Computed properties of NiIn2 (P-3m1)

This crystal was modelled from NiAl2 (P-3m1; itself made from Al by substitution) by replacing Al by In.

How was it computed?
VASP relaxed the cell in PBEsol, with PBE PAW potentials (Ni, In_d), a 450 eV cutoff, Gaussian smearing of 0.1 eV. A copy was also relaxed with the machine-learned potential MACE-MPA-0.

Computing times, on virtual CPUs of a shared server
Method | k-points | One run
PBEsol (VASP) | 16×16×6 | 87 s on 1 CPU
LAK (VASP) | 16×16×6 | 4.1 min on 4 CPUs
MACE-MPA-0 | n/a | under 1 s on 1 CPU
One run is the wall time to compute the 3-atom cell from scratch, at fixed geometry with those k-points, plus any analysis of its bands, orbitals and charges, which differs between methods.

A machine-learned potential finds that this structure, once disturbed, distorts and gains at least 146 meV per atom. The density of states is a broadened average over interpolated bands, and can be 20% or more from the value at the Fermi level itself. The properties listed below are for a state with no moment on Ni. The Fermi velocity is from interpolated bands, which at times puts it 10 to 20% too low.

Where are the atoms?
The crystal is trigonal (P-3m1). Its primitive cell in JSON:
{"lattice_angstrom": [[3.1907, 0.0, 0.0], [-1.5954, 2.7633, 0.0], [0.0, 0.0, 6.4052]], "species": ["In", "In", "Ni"], "fractional": [[0.3333, 0.6667, 0.7922], [0.6667, 0.3333, 0.2078], [0.0, 0.0, 0.5]]}

What is known of its stability?
At 0 K, MACE-MPA-0 finds almost no stiffness against one strain. In PBEsol it is unstable against its elements.

What does the calculation predict?
Property | Method and value
Formation energy (eV/atom) | PBEsol gives 0.059, MACE-MPA-0 gives 0.054
Volume per atom (Å³) | PBEsol gives 18.82, MACE-MPA-0 gives 20.33
Density of states at E_F (states/eV per atom) | PBEsol gives 0.59
Mean Fermi velocity (10⁵ m/s) | PBEsol gives 6.2

It has no band gap in PBEsol.